Relaxed structures: Cr6PAs5

In Cr6PAs5, every As atom was replaced by Ge or Sb. Each began in the structure of Cr6PAs5, and the atoms and the lattice relaxed within its symmetry.

Cr6PSb5 (R32), held on the lattice of Cr6PAs5, spin-polarized, relaxed in PBEsol (Quantum ESPRESSO):
{"group": "R32", "cell": {"a": 6.132, "c": 16.549}, "sites": [["Cr", "18f", 0.0186, 0.3025, 0.4208], ["P", "3b", 0, 0, 0.5], ["Sb", "6c", 0, 0, 0.1603], ["Sb", "9d", 0, 0.694, 0]]}
